HfReB2 (Amm2)

HfReB2 was built from HfWB2 (Amm2) by replacing W by Re.

Method
The geometry is from r2SCAN (our DFT code, 500 eV cutoff) under symmetry constraints. Values from PBEsol (our DFT code) follow a separate relaxation.

Computing times, on virtual CPUs of a shared AMD EPYC server
Method | k-points | One run
r2SCAN (our DFT code) | 13×13×13 | 1.7 min on 1 CPU
PBEsol (our DFT code) | 13×13×13 | 59 s on 1 CPU
rSCAN (GPAW) | 13×13×13 | not given
HSE06 (our DFT code) | 11×11×11 | 64 s on 6 CPUs
RPA@r2SCAN (VASP) | n/a | not given
One run is the wall time to compute the 4-atom cell from scratch, at fixed geometry with those k-points, plus any analysis of its bands, orbitals and charges, which differs between methods. The RPA's time for a cell covers about twenty starts of its program, on the primitive cell and several k-meshes, which count as one run.

A machine-learned potential finds that this structure, once disturbed, distorts and gains at least 15 meV per atom. The plasma energy is the unscreened one, from the bands' slopes on the Fermi surface, which was sampled on a fine grid of its own, and not on the k-mesh. It is not the plasmon's energy, which is shifted by transitions between bands. Among metals that have been measured, Drude fits to optical data mostly come within 10% of such values for simple and noble metals. They are up to about 40% lower for transition metals and their compounds, and lower still for strongly correlated ones. The mean over directions is a root mean square. Spin-orbit coupling can matter with Hf and Re: in tests on metals with 5d elements, it lowered the plasma energy by 5% typically and 17% at most. The product ρλ of resistivity and mean free path follows from the Fermi surface alone, which was sampled on a fine grid of its own, and not on the k-mesh. It assumes one mean free path λ for all electrons, and gives neither ρ nor λ by itself. The smaller it is, the less resistivity a thin film's or wire's surfaces add. As a guide to real films it is rough: among metals that have been measured, fits to resistivity against thickness match it for some, and are larger for most, at times tenfold. The mean over directions is a harmonic one. Spin-orbit coupling can matter with Hf and Re: in tests on W and Pt, it raised ρλ by 10 to 25%.

Properties
Property | r2SCAN | PBEsol
Formation energy (eV/atom) | −0.604 | −0.609
Volume per atom (Å³) | 11.09 | 10.95
Drude plasma energy (mean over directions), in eV | 4.98 | 4.88
Resistivity times mean free path, ρλ (mean over directions), in 10⁻¹⁶ Ω m² | 10.9 | 10.8

It has no band gap in r2SCAN, and the states at the Fermi level are mainly Re d and Hf d. It has none in HSE06 either.

Stability
At 0 K, PBEsol finds no imaginary vibration at the zone centre, though the machine-learned potential PET-OMAD-S finds it unstable, with imaginary vibration in a supercell of 64 atoms (down to 217i cm⁻¹). The RPA's numerical error is about 5 meV per atom in a crystal with a clear gap and 15 in one without, or at times three times that, so it doesn't resolve smaller differences. In RPA@r2SCAN (VASP), at the r2SCAN geometry, this crystal's formation energy from the elements is −0.555 eV/atom.

Structure
The crystal is orthorhombic (Amm2). Its primitive cell in POSCAR format:
HfReB2
1.0
3.1245 0 0
0 1.6359 4.3396
0 -1.6359 4.3396
B Hf Re
2 1 1
Direct
0 0.2918 0.2918
0.5 0.4028 0.4028
0 0.9992 0.9992
0.5 0.7101 0.7101